Crystal record: MgGd3Co8 (R3m)

The starting structure is that of Zr3MnCo8 (R3m), with Zr replaced by Gd, and Mn replaced by Mg.

Method
VASP relaxed the atoms and the lattice in PBE+U, with PBE PAW potentials (Mg, Co, Gd), a 520 eV cutoff, Gaussian smearing of 0.1 eV, U = 6 eV on Gd f and 6×6×6 k-points along the computed cell's own vectors. The spins are collinear and spin–orbit coupling is left out, so no moment has an orbital part. An atom's moment is the part within a sphere round it, so the atoms' moments needn't add up to the cell's. In a test, such moments on V to Ni lay typically 0.2 to 0.4 μB from measured ordered moments. In a test, a search of spin orders like the one below ended with antiparallel spins for three in four known antiferromagnets, and with parallel ones for seven in eight ferromagnets.

Computing times, on virtual CPUs of a shared Intel Xeon server
Method | k-points | Work | Runs | Total CPU time
PBE+U (VASP) | 6×6×6 | 1 cell of 12 atoms, relaxed | 4 | 23 h
A total includes any relaxation, mostly from another method's geometry, and further runs for band edges, spin states, other properties or references, whose cells and meshes can differ.

The PBE+U formation energy is against the pure elements, each relaxed by the same method, and has no fitted corrections. In a test on known compounds, such values lay typically 0.05 eV per atom from measured enthalpies, and over 0.18 in one case of ten. It doesn't show whether the crystal is stable against other compounds.

Results
Net spin moment of the 12-atom cell: PBE+U gives 12.70 μB
Formation energy: PBE+U gives −0.128 eV/atom
Volume: PBE+U gives 15.23 Å³ per atom

In PBE+U the state given has antiparallel spins that don't cancel, and no gap or one of under 0.1 eV. Its spins started with sizes of 2.5 μB on Co and 7 μB on Gd. The crystal was first relaxed from a start with the spin of Gd opposed to those of the 3d metals, and one other pattern of signs was then tried at that geometry. The first state is the one given. The other had parallel spins, with a net moment of 29.45 μB for this cell, and lay 57 meV per atom of Co or Gd above it. An order that wasn't tried may lie lower. The relaxation kept the symmetry of the atoms and their starting spins. Any distortions of under 0.02 Å were then averaged out.

Structure
The crystal is trigonal, R3m (No. 160, hexagonal axes), with a = 5.049 Å, c = 24.831 Å. These and the sites are of the conventional cell, and the computed one has 12 atoms.

Element | Site | Position | Spin moment in PBE+U (μB)
Mg | 3a | 0, 0, 0.1261 | 0.02
Co | 9b | 0.0028, 0.5014, 0.0642 | −1.32
Co | 9b | 0.3299, 0.1650, 0.2273 | −1.32
Co | 3a | 0, 0, 0.8118 | −1.36
Co | 3a | 0, 0, 0.3126 | −1.25
Gd | 3a | 0, 0, 0.6242 | 7.10
Gd | 3a | 0, 0, 0.0039 | 7.08
Gd | 3a | 0, 0, 0.4971 | 7.07